Relaxed structures: Co3PtAl4

In Co3PtAl4, one Al atom in 16 was replaced by Si, Zn or Ge. All runs used one cell of 32 atoms, in which the atoms and the lattice relaxed.

Co3PtAl4 (P4/mmm), relaxed in r2SCAN:
{"group": "P4/mmm", "cell": {"a": 3.976, "c": 6.114}, "sites": [["Al", "4i", 0, 0.5, 0.2352], ["Co", "1a", 0, 0, 0], ["Co", "1b", 0, 0, 0.5], ["Co", "1c", 0.5, 0.5, 0], ["Pt", "1d", 0.5, 0.5, 0.5]]}

Co3PtAl4 (P4/mmm), relaxed in PBEsol:
{"group": "P4/mmm", "cell": {"a": 3.971, "c": 6.111}, "sites": [["Al", "4i", 0, 0.5, 0.2353], ["Co", "1a", 0, 0, 0], ["Co", "1b", 0, 0, 0.5], ["Co", "1c", 0.5, 0.5, 0], ["Pt", "1d", 0.5, 0.5, 0.5]]}

Co3PtAl4 (P4/mmm), relaxed in HSE06:
{"group": "P4/mmm", "cell": {"a": 3.957, "c": 6.112}, "sites": [["Al", "4i", 0, 0.5, 0.2341], ["Co", "1a", 0, 0, 0], ["Co", "1b", 0, 0, 0.5], ["Co", "1c", 0.5, 0.5, 0], ["Pt", "1d", 0.5, 0.5, 0.5]]}

Co3PtAl4 (P4/mmm), relaxed in HISS:
{"group": "P4/mmm", "cell": {"a": 3.944, "c": 6.068}, "sites": [["Al", "4i", 0, 0.5, 0.2332], ["Co", "1a", 0, 0, 0], ["Co", "1b", 0, 0, 0.5], ["Co", "1c", 0.5, 0.5, 0], ["Pt", "1d", 0.5, 0.5, 0.5]]}

Si substituting for Al in Co3PtAl4 (P4/mmm), 1 in 16, relaxed in r2SCAN:
32
Lattice="0 7.8941 0 -7.9014 0 0 3.9507 3.9471 6.17" pbc="T T T"
Co -3.951 0.005 0.003
Co 0 0.044 0.04
Co -5.965 1.974 0.042
Co -1.936 1.974 0.042
Co -3.951 3.942 0.003
Co 0 3.904 0.04
Si 0 1.974 1.413
Al 0 5.921 1.442
Al -3.951 1.974 1.455
Al -5.912 3.955 1.454
Al -1.989 3.955 1.454
Al -3.951 5.921 1.452
Al -5.912 7.886 1.454
Al -1.989 7.886 1.454
Co 0 3.902 3.024
Co 0 7.939 3.024
Pt -1.959 1.974 3.074
Pt 1.959 1.974 3.074
Co -3.951 3.946 3.089
Pt -1.963 5.921 3.083
Pt 1.963 5.921 3.083
Co -3.951 7.895 3.089
Al -1.976 3.952 4.722
Al 1.976 3.952 4.722
Al -3.951 5.921 4.694
Al 0 5.921 4.724
Al -1.976 7.889 4.722
Al 1.976 7.889 4.722
Al -3.951 9.868 4.719
Al 0 9.868 4.737
Co -1.978 9.868 6.165
Co 1.978 9.868 6.165

Si substituting for Al in Co3PtAl4 (P4/mmm), 1 in 16, relaxed in PBEsol:
32
Lattice="0 7.8866 0 -7.8952 0 0 3.9476 3.9433 6.1646" pbc="T T T"
Co -3.948 0.005 0.001
Co 0 0.045 0.043
Co -5.961 1.972 0.043
Co -1.934 1.972 0.043
Co -3.948 3.938 0.001
Co 0 3.898 0.043
Si 0 1.972 1.416
Al 0 5.915 1.44
Al -3.948 1.972 1.454
Al -5.905 3.953 1.454
Al -1.99 3.953 1.454
Al -3.948 5.915 1.452
Al -5.905 7.877 1.454
Al -1.99 7.877 1.454
Co 0 3.895 3.015
Co 0 7.934 3.015
Pt -1.959 1.972 3.072
Pt 1.959 1.972 3.072
Co -3.948 3.943 3.088
Pt -1.96 5.915 3.082
Pt 1.96 5.915 3.082
Co -3.948 7.887 3.088
Al -1.975 3.948 4.717
Al 1.975 3.948 4.717
Al -3.948 5.915 4.688
Al 0 5.915 4.72
Al -1.975 7.882 4.717
Al 1.975 7.882 4.717
Al -3.948 9.858 4.716
Al 0 9.858 4.73
Co -1.976 9.858 6.158
Co 1.976 9.858 6.158

Si substituting for Al in Co3PtAl4 (P4/mmm), 1 in 16, relaxed in HSE06:
32
Lattice="0 7.8586 0 -7.8626 0 0 3.9313 3.9293 6.1702" pbc="T T T"
Co 0 0.043 0.045
Co -5.935 1.965 0.045
Co -1.928 1.965 0.045
Co 0 3.886 0.045
Al -3.931 1.965 1.449
Si 0 1.965 1.407
Al -5.88 3.939 1.448
Al -1.982 3.939 1.448
Al -3.931 5.894 1.443
Al 0 5.894 1.437
Al -5.88 7.849 1.448
Al -1.982 7.849 1.448
Co 0 3.892 3.025
Co 0 7.896 3.025
Pt -1.946 1.965 3.07
Pt 1.946 1.965 3.07
Co -3.931 3.929 3.096
Pt -1.957 5.894 3.082
Pt 1.957 5.894 3.082
Co -3.931 7.859 3.096
Al -1.967 3.934 4.728
Al 1.967 3.934 4.728
Al -3.931 5.894 4.703
Al 0 5.894 4.729
Al -1.967 7.854 4.728
Al 1.967 7.854 4.728
Al -3.931 9.823 4.724
Al 0 9.823 4.74
Co 0 3.933 6.168
Co 0 7.855 6.168
Co -1.968 9.823 6.163
Co 1.968 9.823 6.163

Si substituting for Al in Co3PtAl4 (P4/mmm), 1 in 16, relaxed in HISS:
32
Lattice="0 7.8417 0 -7.8436 0 0 3.9218 3.9209 6.1122" pbc="T T T"
Co -5.92 1.96 0.042
Co -1.924 1.96 0.042
Co 0 0.044 0.06
Co 0 3.877 0.06
Al -3.922 1.96 1.425
Si 0 1.96 1.39
Al -5.863 3.931 1.429
Al -1.981 3.931 1.429
Al -3.922 5.881 1.421
Al 0 5.881 1.425
Al -5.863 7.832 1.429
Al -1.981 7.832 1.429
Pt -1.94 1.96 3.037
Pt 1.94 1.96 3.037
Co 0 3.887 3.007
Co 0 7.876 3.007
Co -3.922 3.919 3.064
Pt -1.956 5.881 3.055
Pt 1.956 5.881 3.055
Co -3.922 7.844 3.064
Al -1.969 3.924 4.688
Al 1.969 3.924 4.688
Al -3.922 5.881 4.668
Al 0 5.881 4.685
Al -1.969 7.839 4.688
Al 1.969 7.839 4.688
Al -3.922 9.802 4.686
Al 0 9.802 4.698
Co 0 3.925 6.094
Co 0 7.838 6.094
Co -1.964 9.802 6.107
Co 1.964 9.802 6.107

Zn substituting for Al in Co3PtAl4 (P4/mmm), 1 in 16, relaxed in r2SCAN:
32
Lattice="0 7.9861 0 -7.9845 0 0 3.9923 3.9931 6.0589" pbc="T T T"
Co -3.992 3.994 0.007
Co -5.986 5.99 0.006
Co -1.998 5.99 0.006
Co -3.992 7.985 0.007
Al -3.992 1.997 1.429
Zn 0 1.997 1.412
Al -6.001 3.981 1.427
Al -1.983 3.981 1.427
Al -3.992 5.99 1.426
Al 0 5.99 1.427
Al -6.001 7.998 1.427
Al -1.983 7.998 1.427
Co -3.992 4 3.024
Pt -5.986 5.99 3.026
Pt -1.999 5.99 3.026
Co -3.992 7.98 3.024
Pt -2.006 9.983 3.046
Pt 2.006 9.983 3.046
Co 0 4.001 3.051
Co 0 7.979 3.051
Al -1.994 3.993 4.633
Al 1.994 3.993 4.633
Al -3.992 5.99 4.64
Al 0 5.99 4.631
Al -1.994 7.986 4.633
Al 1.994 7.986 4.633
Al -3.992 9.983 4.626
Al 0 9.983 4.634
Co -1.979 5.99 6.044
Co 1.979 5.99 6.044
Co -3.992 8.006 6.036
Co -3.992 11.959 6.036

Zn substituting for Al in Co3PtAl4 (P4/mmm), 1 in 16, relaxed in PBEsol:
32
Lattice="0 7.9655 0 -7.9635 0 0 3.9817 3.9827 6.0719" pbc="T T T"
Co -3.982 3.984 0.008
Co -5.971 5.974 0.006
Co -1.992 5.974 0.006
Co -3.982 7.965 0.008
Al -3.982 1.991 1.433
Zn 0 1.991 1.417
Al -5.988 3.97 1.43
Al -1.976 3.97 1.43
Al -3.982 5.974 1.429
Al 0 5.974 1.43
Al -5.988 7.978 1.43
Al -1.976 7.978 1.43
Co -3.982 3.989 3.029
Pt -5.97 5.974 3.032
Pt -1.993 5.974 3.032
Co -3.982 7.96 3.029
Co 0 3.988 3.057
Co 0 7.96 3.057
Pt -1.998 9.957 3.051
Pt 1.998 9.957 3.051
Al -1.988 3.983 4.643
Al 1.988 3.983 4.643
Al -3.982 5.974 4.65
Al 0 5.974 4.641
Al -1.988 7.965 4.643
Al 1.988 7.965 4.643
Al -3.982 9.957 4.635
Al 0 9.957 4.645
Co -3.982 7.983 6.049
Co -3.982 11.931 6.049
Co -1.976 5.974 6.057
Co 1.976 5.974 6.057

Zn substituting for Al in Co3PtAl4 (P4/mmm), 1 in 16, relaxed in HSE06:
32
Lattice="0 7.9544 0 -7.9539 0 0 3.977 3.9772 6.052" pbc="T T T"
Co -3.977 3.978 0.01
Co -5.963 5.966 0.012
Co -1.991 5.966 0.012
Co -3.977 7.953 0.01
Al -3.977 1.989 1.42
Zn 0 1.989 1.412
Al -5.984 3.96 1.418
Al -1.97 3.96 1.418
Al -3.977 5.966 1.418
Al 0 5.966 1.419
Al -5.984 7.972 1.418
Al -1.97 7.972 1.418
Co -3.977 3.983 3.014
Pt -5.963 5.966 3.019
Pt -1.991 5.966 3.019
Co -3.977 7.949 3.014
Pt -2.005 9.943 3.05
Pt 2.005 9.943 3.05
Co 0 3.99 3.06
Co 0 7.941 3.06
Al -1.986 3.977 4.635
Al 1.986 3.977 4.635
Al -3.977 5.966 4.643
Al 0 5.966 4.63
Al -1.986 7.955 4.635
Al 1.986 7.955 4.635
Al -3.977 9.943 4.63
Al 0 9.943 4.635
Co -1.965 5.966 6.024
Co 1.965 5.966 6.024
Co -3.977 7.98 6.019
Co -3.977 11.906 6.019

Zn substituting for Al in Co3PtAl4 (P4/mmm), 1 in 16, relaxed in HISS:
32
Lattice="0 7.9217 0 -7.9207 0 0 3.9604 3.9609 6.0189" pbc="T T T"
Co -3.96 3.961 0.017
Co -5.939 5.941 0.015
Co -1.982 5.941 0.015
Co -3.96 7.921 0.017
Al -3.96 1.98 1.407
Zn 0 1.98 1.401
Al -5.964 3.94 1.405
Al -1.957 3.94 1.405
Al -3.96 5.941 1.407
Al 0 5.941 1.404
Al -5.964 7.942 1.405
Al -1.957 7.942 1.405
Co -3.96 3.965 2.992
Co 0 3.973 3.049
Pt -5.939 5.941 3
Pt -1.982 5.941 3
Co -3.96 7.917 2.992
Co 0 7.91 3.049
Pt -1.995 9.902 3.037
Pt 1.995 9.902 3.037
Al -1.976 3.961 4.614
Al 1.976 3.961 4.614
Al -3.96 5.941 4.622
Al 0 5.941 4.61
Al -1.976 7.922 4.614
Al 1.976 7.922 4.614
Al -3.96 9.902 4.609
Al 0 9.902 4.617
Co -3.96 3.936 5.979
Co -1.958 5.941 5.986
Co 1.958 5.941 5.986
Co -3.96 7.947 5.979

Ge substituting for Al in Co3PtAl4 (P4/mmm), 1 in 16, relaxed in r2SCAN:
32
Lattice="0 7.9016 0 -7.9192 0 0 3.9596 3.9508 6.1951" pbc="T T T"
Co -3.96 0.006 0.001
Co 0 0.025 0.016
Co -5.956 1.975 0.008
Co -1.964 1.975 0.008
Co -3.96 3.945 0.001
Co 0 3.926 0.016
Co -5.941 5.926 0.004
Co -1.979 5.926 0.004
Ge 0 1.975 1.426
Al -3.96 1.975 1.457
Al -5.916 3.959 1.46
Al -2.003 3.959 1.46
Al -3.96 5.926 1.458
Al 0 5.926 1.45
Al -5.916 7.894 1.46
Al -2.003 7.894 1.46
Co 0 3.915 3.064
Co -3.96 3.952 3.098
Pt -1.968 5.926 3.091
Pt 1.968 5.926 3.091
Co -3.96 7.9 3.098
Co 0 7.937 3.064
Pt -1.992 9.877 3.12
Pt 1.992 9.877 3.12
Al -1.979 3.955 4.742
Al 1.979 3.955 4.742
Al -3.96 5.926 4.692
Al 0 5.926 4.734
Al -1.979 7.897 4.742
Al 1.979 7.897 4.742
Al -3.96 9.877 4.749
Al 0 9.877 4.764

Ge substituting for Al in Co3PtAl4 (P4/mmm), 1 in 16, relaxed in PBEsol:
32
Lattice="0 7.8955 0 -7.9146 0 0 3.9573 3.9477 6.1858" pbc="T T T"
Co 0 0.027 0.021
Co -5.953 1.974 0.01
Co -1.962 1.974 0.01
Co 0 3.921 0.021
Co -5.937 5.922 0.002
Co -1.978 5.922 0.002
Ge 0 1.974 1.428
Al 0 5.922 1.448
Al -3.957 1.974 1.456
Al -5.911 3.957 1.459
Al -2.004 3.957 1.459
Al -3.957 5.922 1.457
Al -5.911 7.887 1.459
Al -2.004 7.887 1.459
Co -3.957 3.95 3.096
Co 0 3.908 3.05
Pt -1.965 5.922 3.088
Pt 1.965 5.922 3.088
Co -3.957 7.894 3.096
Co 0 7.935 3.05
Pt -1.993 9.869 3.115
Pt 1.993 9.869 3.115
Al -1.978 3.952 4.734
Al 1.978 3.952 4.734
Al -3.957 5.922 4.686
Al 0 5.922 4.727
Al -1.978 7.891 4.734
Al 1.978 7.891 4.734
Al -3.957 9.869 4.743
Al 0 9.869 4.752
Co 0 3.953 6.185
Co 0 7.89 6.185

Ge substituting for Al in Co3PtAl4 (P4/mmm), 1 in 16, relaxed in HSE06:
32
Lattice="0 7.869 0 -7.882 0 0 3.941 3.9345 6.189" pbc="T T T"
Co -3.941 0.004 0.003
Co 0 0.024 0.011
Co -5.928 1.967 0.005
Co -1.954 1.967 0.005
Co -3.941 3.93 0.003
Co 0 3.91 0.011
Co -5.913 5.902 0.004
Co -1.969 5.902 0.004
Ge 0 1.967 1.419
Al -3.941 5.902 1.448
Al 0 5.902 1.442
Al -3.941 1.967 1.45
Al -5.891 3.941 1.451
Al -1.991 3.941 1.451
Al -5.891 7.862 1.451
Al -1.991 7.862 1.451
Co -3.941 3.935 3.094
Co 0 3.908 3.077
Pt -1.962 5.902 3.083
Pt 1.962 5.902 3.083
Co -3.941 7.869 3.094
Co 0 7.895 3.077
Pt -1.975 9.836 3.115
Pt 1.975 9.836 3.115
Al -1.969 3.939 4.743
Al 1.969 3.939 4.743
Al -3.941 5.902 4.694
Al 0 5.902 4.737
Al -1.969 7.864 4.743
Al 1.969 7.864 4.743
Al -3.941 9.836 4.748
Al 0 9.836 4.768

Ge substituting for Al in Co3PtAl4 (P4/mmm), 1 in 16, relaxed in HISS:
32
Lattice="0 7.8457 0 -7.8542 0 0 3.9271 3.9228 6.1412" pbc="T T T"
Co -3.927 0.004 0.005
Co 0 0.023 0.01
Co -5.907 1.961 0.005
Co -1.947 1.961 0.005
Co -3.927 3.919 0.005
Co 0 3.9 0.01
Co -5.892 5.884 0.004
Co -1.962 5.884 0.004
Al -3.927 1.961 1.434
Ge 0 1.961 1.4
Al -5.873 3.93 1.434
Al -1.981 3.93 1.434
Al -3.927 5.884 1.431
Al 0 5.884 1.426
Al -5.873 7.839 1.434
Al -1.981 7.839 1.434
Co -3.927 3.923 3.068
Co 0 3.902 3.061
Pt -1.957 5.884 3.06
Pt 1.957 5.884 3.06
Co -3.927 7.846 3.068
Co 0 7.866 3.061
Pt -1.962 9.807 3.086
Pt 1.962 9.807 3.086
Al -1.962 3.927 4.712
Al 1.962 3.927 4.712
Al -3.927 5.884 4.665
Al 0 5.884 4.707
Al -1.962 7.842 4.712
Al 1.962 7.842 4.712
Al -3.927 9.807 4.713
Al 0 9.807 4.738
